Relaxed structures: CdBe7S5Se3

Biaxial strain was applied to CdBe7S5Se3 in the (0001) plane. Positive strain is tensile. Indices refer to the conventional cell of the ordered crystal (P3m1). The atoms and the rest of the lattice relaxed, so that the only stress is the imposed one.

CdBe7S5Se3 (P3m1), +0.5% biaxial strain in the (0001) plane, relaxed in r2SCAN:
{"group": "P3m1", "cell": {"a": 3.608, "c": 23.824}, "sites": [["Be", "1a", 0, 0, 0.2565], ["Be", "1a", 0, 0, 0.6139], ["Be", "1b", "1/3", "2/3", 0.0143], ["Be", "1b", "1/3", "2/3", 0.4985], ["Be", "1c", "2/3", "1/3", 0.1299], ["Be", "1c", "2/3", "1/3", 0.3724], ["Be", "1c", "2/3", "1/3", 0.7397], ["Cd", "1a", 0, 0, 0.8814], ["S", "1a", 0, 0, 0.3448], ["S", "1a", 0, 0, 0.9866], ["S", "1b", "1/3", "2/3", 0.1024], ["S", "1b", "1/3", "2/3", 0.5864], ["S", "1c", "2/3", "1/3", 0.8272], ["Se", "1a", 0, 0, 0.7073], ["Se", "1c", "2/3", "1/3", 0.2233], ["Se", "1c", "2/3", "1/3", 0.4658]]}

CdBe7S5Se3 (P3m1), +0.5% biaxial strain in the (0001) plane, relaxed in PBEsol:
{"group": "P3m1", "cell": {"a": 3.583, "c": 23.654}, "sites": [["Be", "1a", 0, 0, 0.2564], ["Be", "1a", 0, 0, 0.6137], ["Be", "1b", "1/3", "2/3", 0.0139], ["Be", "1b", "1/3", "2/3", 0.4985], ["Be", "1c", "2/3", "1/3", 0.1296], ["Be", "1c", "2/3", "1/3", 0.3721], ["Be", "1c", "2/3", "1/3", 0.7399], ["Cd", "1a", 0, 0, 0.8818], ["S", "1a", 0, 0, 0.3449], ["S", "1a", 0, 0, 0.9867], ["S", "1b", "1/3", "2/3", 0.1024], ["S", "1b", "1/3", "2/3", 0.5866], ["S", "1c", "2/3", "1/3", 0.8274], ["Se", "1a", 0, 0, 0.7075], ["Se", "1c", "2/3", "1/3", 0.2233], ["Se", "1c", "2/3", "1/3", 0.4657]]}

CdBe7S5Se3 (P3m1), +1% biaxial strain in the (0001) plane, relaxed in r2SCAN:
{"group": "P3m1", "cell": {"a": 3.626, "c": 23.778}, "sites": [["Be", "1a", 0, 0, 0.2564], ["Be", "1a", 0, 0, 0.6139], ["Be", "1b", "1/3", "2/3", 0.0141], ["Be", "1b", "1/3", "2/3", 0.4984], ["Be", "1c", "2/3", "1/3", 0.1298], ["Be", "1c", "2/3", "1/3", 0.3724], ["Be", "1c", "2/3", "1/3", 0.7397], ["Cd", "1a", 0, 0, 0.8812], ["S", "1a", 0, 0, 0.3449], ["S", "1a", 0, 0, 0.9866], ["S", "1b", "1/3", "2/3", 0.1024], ["S", "1b", "1/3", "2/3", 0.5865], ["S", "1c", "2/3", "1/3", 0.8273], ["Se", "1a", 0, 0, 0.7075], ["Se", "1c", "2/3", "1/3", 0.2234], ["Se", "1c", "2/3", "1/3", 0.4659]]}

CdBe7S5Se3 (P3m1), +1% biaxial strain in the (0001) plane, relaxed in PBEsol:
{"group": "P3m1", "cell": {"a": 3.601, "c": 23.605}, "sites": [["Be", "1a", 0, 0, 0.2563], ["Be", "1a", 0, 0, 0.6137], ["Be", "1b", "1/3", "2/3", 0.0138], ["Be", "1b", "1/3", "2/3", 0.4984], ["Be", "1c", "2/3", "1/3", 0.1295], ["Be", "1c", "2/3", "1/3", 0.372], ["Be", "1c", "2/3", "1/3", 0.7398], ["Cd", "1a", 0, 0, 0.8816], ["S", "1a", 0, 0, 0.345], ["S", "1a", 0, 0, 0.9867], ["S", "1b", "1/3", "2/3", 0.1024], ["S", "1b", "1/3", "2/3", 0.5867], ["S", "1c", "2/3", "1/3", 0.8276], ["Se", "1a", 0, 0, 0.7076], ["Se", "1c", "2/3", "1/3", 0.2233], ["Se", "1c", "2/3", "1/3", 0.4659]]}

CdBe7S5Se3 (P3m1), +1.5% biaxial strain in the (0001) plane, relaxed in r2SCAN:
{"group": "P3m1", "cell": {"a": 3.644, "c": 23.732}, "sites": [["Be", "1a", 0, 0, 0.2563], ["Be", "1a", 0, 0, 0.6139], ["Be", "1b", "1/3", "2/3", 0.014], ["Be", "1b", "1/3", "2/3", 0.4984], ["Be", "1c", "2/3", "1/3", 0.1297], ["Be", "1c", "2/3", "1/3", 0.3723], ["Be", "1c", "2/3", "1/3", 0.7397], ["Cd", "1a", 0, 0, 0.8809], ["S", "1a", 0, 0, 0.3449], ["S", "1a", 0, 0, 0.9866], ["S", "1b", "1/3", "2/3", 0.1024], ["S", "1b", "1/3", "2/3", 0.5866], ["S", "1c", "2/3", "1/3", 0.8275], ["Se", "1a", 0, 0, 0.7077], ["Se", "1c", "2/3", "1/3", 0.2234], ["Se", "1c", "2/3", "1/3", 0.466]]}

CdBe7S5Se3 (P3m1), +1.5% biaxial strain in the (0001) plane, relaxed in PBEsol:
{"group": "P3m1", "cell": {"a": 3.618, "c": 23.556}, "sites": [["Be", "1a", 0, 0, 0.2562], ["Be", "1a", 0, 0, 0.6137], ["Be", "1b", "1/3", "2/3", 0.0137], ["Be", "1b", "1/3", "2/3", 0.4984], ["Be", "1c", "2/3", "1/3", 0.1294], ["Be", "1c", "2/3", "1/3", 0.372], ["Be", "1c", "2/3", "1/3", 0.7398], ["Cd", "1a", 0, 0, 0.8813], ["S", "1a", 0, 0, 0.3451], ["S", "1a", 0, 0, 0.9867], ["S", "1b", "1/3", "2/3", 0.1024], ["S", "1b", "1/3", "2/3", 0.5868], ["S", "1c", "2/3", "1/3", 0.8278], ["Se", "1a", 0, 0, 0.7078], ["Se", "1c", "2/3", "1/3", 0.2234], ["Se", "1c", "2/3", "1/3", 0.466]]}

CdBe7S5Se3 (P3m1), +1.5% biaxial strain in the (0001) plane, other dimensions held, relaxed in r2SCAN:
{"group": "P3m1", "cell": {"a": 3.644, "c": 23.871}, "sites": [["Be", "1a", 0, 0, 0.2563], ["Be", "1a", 0, 0, 0.614], ["Be", "1b", "1/3", "2/3", 0.0141], ["Be", "1b", "1/3", "2/3", 0.4985], ["Be", "1c", "2/3", "1/3", 0.1298], ["Be", "1c", "2/3", "1/3", 0.3724], ["Be", "1c", "2/3", "1/3", 0.7398], ["Cd", "1a", 0, 0, 0.8809], ["S", "1a", 0, 0, 0.3448], ["S", "1a", 0, 0, 0.9865], ["S", "1b", "1/3", "2/3", 0.1023], ["S", "1b", "1/3", "2/3", 0.5865], ["S", "1c", "2/3", "1/3", 0.8275], ["Se", "1a", 0, 0, 0.7076], ["Se", "1c", "2/3", "1/3", 0.2234], ["Se", "1c", "2/3", "1/3", 0.4659]]}

CdBe7S5Se3 (P3m1), +1.5% biaxial strain in the (0001) plane, other dimensions held, relaxed in PBEsol:
{"group": "P3m1", "cell": {"a": 3.618, "c": 23.704}, "sites": [["Be", "1a", 0, 0, 0.2563], ["Be", "1a", 0, 0, 0.6139], ["Be", "1b", "1/3", "2/3", 0.0137], ["Be", "1b", "1/3", "2/3", 0.4985], ["Be", "1c", "2/3", "1/3", 0.1295], ["Be", "1c", "2/3", "1/3", 0.3721], ["Be", "1c", "2/3", "1/3", 0.74], ["Cd", "1a", 0, 0, 0.8813], ["S", "1a", 0, 0, 0.3449], ["S", "1a", 0, 0, 0.9865], ["S", "1b", "1/3", "2/3", 0.1023], ["S", "1b", "1/3", "2/3", 0.5867], ["S", "1c", "2/3", "1/3", 0.8278], ["Se", "1a", 0, 0, 0.7078], ["Se", "1c", "2/3", "1/3", 0.2233], ["Se", "1c", "2/3", "1/3", 0.4659]]}
